Relaxed structures: Ti4Ru2NiAl9

A uniaxial stress strained Ti4Ru2NiAl9 along [001]. Positive strain is tensile. Indices refer to the conventional cell of the ordered crystal (P4mm). The atoms and the rest of the lattice relaxed, so that the only stress is the imposed one.

Ti4Ru2NiAl9 (P4mm), relaxed in PBEsol:
{"group": "P4mm", "cell": {"a": 3.893, "c": 15.41}, "sites": [["Al", "1b", 0.5, 0.5, 0.8753], ["Al", "2c", 0, 0.5, 0.014], ["Al", "2c", 0, 0.5, 0.2448], ["Al", "2c", 0, 0.5, 0.4953], ["Al", "2c", 0, 0.5, 0.7459], ["Ni", "1b", 0.5, 0.5, 0.1327], ["Ru", "1a", 0, 0, 0.3586], ["Ru", "1a", 0, 0, 0.6264], ["Ti", "1a", 0, 0, 0.1279], ["Ti", "1a", 0, 0, 0.8876], ["Ti", "1b", 0.5, 0.5, 0.3741], ["Ti", "1b", 0.5, 0.5, 0.6174]]}

Ti4Ru2NiAl9 (P4mm), relaxed in HSE06:
{"group": "P4mm", "cell": {"a": 3.901, "c": 15.452}, "sites": [["Al", "1b", 0.5, 0.5, 0.8757], ["Al", "2c", 0, 0.5, 0.0145], ["Al", "2c", 0, 0.5, 0.2444], ["Al", "2c", 0, 0.5, 0.4955], ["Al", "2c", 0, 0.5, 0.7455], ["Ni", "1b", 0.5, 0.5, 0.1332], ["Ru", "1a", 0, 0, 0.3578], ["Ru", "1a", 0, 0, 0.6273], ["Ti", "1a", 0, 0, 0.1281], ["Ti", "1a", 0, 0, 0.8871], ["Ti", "1b", 0.5, 0.5, 0.3743], ["Ti", "1b", 0.5, 0.5, 0.6167]]}

Ti4Ru2NiAl9 (P4mm), relaxed in HISS:
{"group": "P4mm", "cell": {"a": 3.892, "c": 15.381}, "sites": [["Al", "1b", 0.5, 0.5, 0.8762], ["Al", "2c", 0, 0.5, 0.0148], ["Al", "2c", 0, 0.5, 0.244], ["Al", "2c", 0, 0.5, 0.4953], ["Al", "2c", 0, 0.5, 0.7456], ["Ni", "1b", 0.5, 0.5, 0.1337], ["Ru", "1a", 0, 0, 0.3576], ["Ru", "1a", 0, 0, 0.6278], ["Ti", "1a", 0, 0, 0.128], ["Ti", "1a", 0, 0, 0.8869], ["Ti", "1b", 0.5, 0.5, 0.3737], ["Ti", "1b", 0.5, 0.5, 0.6165]]}

Ti4Ru2NiAl9 (P4mm), +1% uniaxial strain along [001], relaxed in r2SCAN:
{"group": "P4mm", "cell": {"a": 3.888, "c": 15.65}, "sites": [["Al", "1b", 0.5, 0.5, 0.8751], ["Al", "2c", 0, 0.5, 0.0129], ["Al", "2c", 0, 0.5, 0.2445], ["Al", "2c", 0, 0.5, 0.4961], ["Al", "2c", 0, 0.5, 0.7468], ["Ni", "1b", 0.5, 0.5, 0.1314], ["Ru", "1a", 0, 0, 0.3591], ["Ru", "1a", 0, 0, 0.6268], ["Ti", "1a", 0, 0, 0.1268], ["Ti", "1a", 0, 0, 0.8873], ["Ti", "1b", 0.5, 0.5, 0.3748], ["Ti", "1b", 0.5, 0.5, 0.6182]]}

Ti4Ru2NiAl9 (P4mm), +1% uniaxial strain along [001], relaxed in PBEsol:
{"group": "P4mm", "cell": {"a": 3.879, "c": 15.564}, "sites": [["Al", "1b", 0.5, 0.5, 0.8752], ["Al", "2c", 0, 0.5, 0.0135], ["Al", "2c", 0, 0.5, 0.2448], ["Al", "2c", 0, 0.5, 0.4957], ["Al", "2c", 0, 0.5, 0.7461], ["Ni", "1b", 0.5, 0.5, 0.1318], ["Ru", "1a", 0, 0, 0.3594], ["Ru", "1a", 0, 0, 0.6262], ["Ti", "1a", 0, 0, 0.1273], ["Ti", "1a", 0, 0, 0.8876], ["Ti", "1b", 0.5, 0.5, 0.3747], ["Ti", "1b", 0.5, 0.5, 0.6178]]}

Ti4Ru2NiAl9 (P4mm), +1% uniaxial strain along [001], relaxed in HSE06:
{"group": "P4mm", "cell": {"a": 3.89, "c": 15.602}, "sites": [["Al", "1b", 0.5, 0.5, 0.8756], ["Al", "2c", 0, 0.5, 0.0142], ["Al", "2c", 0, 0.5, 0.2444], ["Al", "2c", 0, 0.5, 0.4959], ["Al", "2c", 0, 0.5, 0.7455], ["Ni", "1b", 0.5, 0.5, 0.1324], ["Ru", "1a", 0, 0, 0.3583], ["Ru", "1a", 0, 0, 0.6269], ["Ti", "1a", 0, 0, 0.1279], ["Ti", "1a", 0, 0, 0.8872], ["Ti", "1b", 0.5, 0.5, 0.3746], ["Ti", "1b", 0.5, 0.5, 0.6171]]}

Ti4Ru2NiAl9 (P4mm), +1% uniaxial strain along [001], relaxed in HISS:
{"group": "P4mm", "cell": {"a": 3.879, "c": 15.537}, "sites": [["Al", "1b", 0.5, 0.5, 0.8762], ["Al", "2c", 0, 0.5, 0.0146], ["Al", "2c", 0, 0.5, 0.244], ["Al", "2c", 0, 0.5, 0.4957], ["Al", "2c", 0, 0.5, 0.7456], ["Ni", "1b", 0.5, 0.5, 0.133], ["Ru", "1a", 0, 0, 0.3581], ["Ru", "1a", 0, 0, 0.6273], ["Ti", "1a", 0, 0, 0.1278], ["Ti", "1a", 0, 0, 0.8871], ["Ti", "1b", 0.5, 0.5, 0.3741], ["Ti", "1b", 0.5, 0.5, 0.6168]]}

Ti4Ru2NiAl9 (P4mm), +2% uniaxial strain along [001], relaxed in r2SCAN:
{"group": "P4mm", "cell": {"a": 3.876, "c": 15.805}, "sites": [["Al", "1b", 0.5, 0.5, 0.875], ["Al", "2c", 0, 0.5, 0.0124], ["Al", "2c", 0, 0.5, 0.2445], ["Al", "2c", 0, 0.5, 0.4964], ["Al", "2c", 0, 0.5, 0.7469], ["Ni", "1b", 0.5, 0.5, 0.1308], ["Ru", "1a", 0, 0, 0.3598], ["Ru", "1a", 0, 0, 0.6264], ["Ti", "1a", 0, 0, 0.1263], ["Ti", "1a", 0, 0, 0.8875], ["Ti", "1b", 0.5, 0.5, 0.3751], ["Ti", "1b", 0.5, 0.5, 0.6186]]}

Ti4Ru2NiAl9 (P4mm), +2% uniaxial strain along [001], relaxed in PBEsol:
{"group": "P4mm", "cell": {"a": 3.866, "c": 15.719}, "sites": [["Al", "1b", 0.5, 0.5, 0.8752], ["Al", "2c", 0, 0.5, 0.0131], ["Al", "2c", 0, 0.5, 0.2447], ["Al", "2c", 0, 0.5, 0.4961], ["Al", "2c", 0, 0.5, 0.7463], ["Ni", "1b", 0.5, 0.5, 0.1311], ["Ru", "1a", 0, 0, 0.3599], ["Ru", "1a", 0, 0, 0.6259], ["Ti", "1a", 0, 0, 0.1267], ["Ti", "1a", 0, 0, 0.8878], ["Ti", "1b", 0.5, 0.5, 0.375], ["Ti", "1b", 0.5, 0.5, 0.6181]]}

Ti4Ru2NiAl9 (P4mm), +2% uniaxial strain along [001], relaxed in HSE06:
{"group": "P4mm", "cell": {"a": 3.876, "c": 15.756}, "sites": [["Al", "1b", 0.5, 0.5, 0.8754], ["Al", "2c", 0, 0.5, 0.0138], ["Al", "2c", 0, 0.5, 0.2444], ["Al", "2c", 0, 0.5, 0.4963], ["Al", "2c", 0, 0.5, 0.7456], ["Ni", "1b", 0.5, 0.5, 0.1314], ["Ru", "1a", 0, 0, 0.3591], ["Ru", "1a", 0, 0, 0.6264], ["Ti", "1a", 0, 0, 0.1274], ["Ti", "1a", 0, 0, 0.8873], ["Ti", "1b", 0.5, 0.5, 0.3751], ["Ti", "1b", 0.5, 0.5, 0.6176]]}

Ti4Ru2NiAl9 (P4mm), +2% uniaxial strain along [001], relaxed in HISS:
{"group": "P4mm", "cell": {"a": 3.866, "c": 15.691}, "sites": [["Al", "1b", 0.5, 0.5, 0.8761], ["Al", "2c", 0, 0.5, 0.0142], ["Al", "2c", 0, 0.5, 0.244], ["Al", "2c", 0, 0.5, 0.4962], ["Al", "2c", 0, 0.5, 0.7456], ["Ni", "1b", 0.5, 0.5, 0.1319], ["Ru", "1a", 0, 0, 0.359], ["Ru", "1a", 0, 0, 0.6268], ["Ti", "1a", 0, 0, 0.1273], ["Ti", "1a", 0, 0, 0.8871], ["Ti", "1b", 0.5, 0.5, 0.3746], ["Ti", "1b", 0.5, 0.5, 0.6172]]}

Ti4Ru2NiAl9 (P4mm), +3% uniaxial strain along [001], relaxed in r2SCAN:
{"group": "P4mm", "cell": {"a": 3.864, "c": 15.96}, "sites": [["Al", "1b", 0.5, 0.5, 0.8749], ["Al", "2c", 0, 0.5, 0.012], ["Al", "2c", 0, 0.5, 0.2445], ["Al", "2c", 0, 0.5, 0.4967], ["Al", "2c", 0, 0.5, 0.747], ["Ni", "1b", 0.5, 0.5, 0.1303], ["Ru", "1a", 0, 0, 0.3606], ["Ru", "1a", 0, 0, 0.626], ["Ti", "1a", 0, 0, 0.1258], ["Ti", "1a", 0, 0, 0.8875], ["Ti", "1b", 0.5, 0.5, 0.3753], ["Ti", "1b", 0.5, 0.5, 0.619]]}

Ti4Ru2NiAl9 (P4mm), +3% uniaxial strain along [001], relaxed in PBEsol:
{"group": "P4mm", "cell": {"a": 3.854, "c": 15.873}, "sites": [["Al", "1b", 0.5, 0.5, 0.8751], ["Al", "2c", 0, 0.5, 0.0126], ["Al", "2c", 0, 0.5, 0.2447], ["Al", "2c", 0, 0.5, 0.4964], ["Al", "2c", 0, 0.5, 0.7464], ["Ni", "1b", 0.5, 0.5, 0.1306], ["Ru", "1a", 0, 0, 0.3607], ["Ru", "1a", 0, 0, 0.6256], ["Ti", "1a", 0, 0, 0.1262], ["Ti", "1a", 0, 0, 0.8878], ["Ti", "1b", 0.5, 0.5, 0.3753], ["Ti", "1b", 0.5, 0.5, 0.6185]]}

Ti4Ru2NiAl9 (P4mm), +3% uniaxial strain along [001], relaxed in HSE06:
{"group": "P4mm", "cell": {"a": 3.864, "c": 15.911}, "sites": [["Al", "1b", 0.5, 0.5, 0.8753], ["Al", "2c", 0, 0.5, 0.0134], ["Al", "2c", 0, 0.5, 0.2445], ["Al", "2c", 0, 0.5, 0.4966], ["Al", "2c", 0, 0.5, 0.7457], ["Ni", "1b", 0.5, 0.5, 0.1308], ["Ru", "1a", 0, 0, 0.3598], ["Ru", "1a", 0, 0, 0.626], ["Ti", "1a", 0, 0, 0.1269], ["Ti", "1a", 0, 0, 0.8875], ["Ti", "1b", 0.5, 0.5, 0.3753], ["Ti", "1b", 0.5, 0.5, 0.6181]]}

Ti4Ru2NiAl9 (P4mm), +3% uniaxial strain along [001], relaxed in HISS:
{"group": "P4mm", "cell": {"a": 3.855, "c": 15.845}, "sites": [["Al", "1b", 0.5, 0.5, 0.8758], ["Al", "2c", 0, 0.5, 0.0138], ["Al", "2c", 0, 0.5, 0.2441], ["Al", "2c", 0, 0.5, 0.4965], ["Al", "2c", 0, 0.5, 0.7456], ["Ni", "1b", 0.5, 0.5, 0.1312], ["Ru", "1a", 0, 0, 0.3597], ["Ru", "1a", 0, 0, 0.6265], ["Ti", "1a", 0, 0, 0.1269], ["Ti", "1a", 0, 0, 0.8872], ["Ti", "1b", 0.5, 0.5, 0.375], ["Ti", "1b", 0.5, 0.5, 0.6176]]}

Ti4Ru2NiAl9 (P4mm), +3% uniaxial strain along [001], other dimensions held, relaxed in r2SCAN:
{"group": "P4mm", "cell": {"a": 3.902, "c": 15.96}, "sites": [["Al", "1b", 0.5, 0.5, 0.8747], ["Al", "2c", 0, 0.5, 0.0128], ["Al", "2c", 0, 0.5, 0.2449], ["Al", "2c", 0, 0.5, 0.4964], ["Al", "2c", 0, 0.5, 0.7462], ["Ni", "1b", 0.5, 0.5, 0.1311], ["Ru", "1a", 0, 0, 0.3596], ["Ru", "1a", 0, 0, 0.6262], ["Ti", "1a", 0, 0, 0.1265], ["Ti", "1a", 0, 0, 0.8877], ["Ti", "1b", 0.5, 0.5, 0.3753], ["Ti", "1b", 0.5, 0.5, 0.6184]]}

Ti4Ru2NiAl9 (P4mm), +3% uniaxial strain along [001], other dimensions held, relaxed in PBEsol:
{"group": "P4mm", "cell": {"a": 3.893, "c": 15.873}, "sites": [["Al", "1b", 0.5, 0.5, 0.8749], ["Al", "2c", 0, 0.5, 0.0134], ["Al", "2c", 0, 0.5, 0.2451], ["Al", "2c", 0, 0.5, 0.4961], ["Al", "2c", 0, 0.5, 0.7455], ["Ni", "1b", 0.5, 0.5, 0.1315], ["Ru", "1a", 0, 0, 0.3597], ["Ru", "1a", 0, 0, 0.6257], ["Ti", "1a", 0, 0, 0.127], ["Ti", "1a", 0, 0, 0.888], ["Ti", "1b", 0.5, 0.5, 0.3752], ["Ti", "1b", 0.5, 0.5, 0.6179]]}

Ti4Ru2NiAl9 (P4mm), +3% uniaxial strain along [001], other dimensions held, relaxed in HSE06:
{"group": "P4mm", "cell": {"a": 3.902, "c": 15.911}, "sites": [["Al", "1b", 0.5, 0.5, 0.8752], ["Al", "2c", 0, 0.5, 0.0141], ["Al", "2c", 0, 0.5, 0.2448], ["Al", "2c", 0, 0.5, 0.4964], ["Al", "2c", 0, 0.5, 0.7448], ["Ni", "1b", 0.5, 0.5, 0.1316], ["Ru", "1a", 0, 0, 0.3589], ["Ru", "1a", 0, 0, 0.6262], ["Ti", "1a", 0, 0, 0.1276], ["Ti", "1a", 0, 0, 0.8875], ["Ti", "1b", 0.5, 0.5, 0.3753], ["Ti", "1b", 0.5, 0.5, 0.6174]]}

Ti4Ru2NiAl9 (P4mm), +3% uniaxial strain along [001], other dimensions held, relaxed in HISS:
{"group": "P4mm", "cell": {"a": 3.892, "c": 15.845}, "sites": [["Al", "1b", 0.5, 0.5, 0.8759], ["Al", "2c", 0, 0.5, 0.0145], ["Al", "2c", 0, 0.5, 0.2444], ["Al", "2c", 0, 0.5, 0.4963], ["Al", "2c", 0, 0.5, 0.7448], ["Ni", "1b", 0.5, 0.5, 0.1321], ["Ru", "1a", 0, 0, 0.3589], ["Ru", "1a", 0, 0, 0.6266], ["Ti", "1a", 0, 0, 0.1275], ["Ti", "1a", 0, 0, 0.8873], ["Ti", "1b", 0.5, 0.5, 0.3749], ["Ti", "1b", 0.5, 0.5, 0.6169]]}
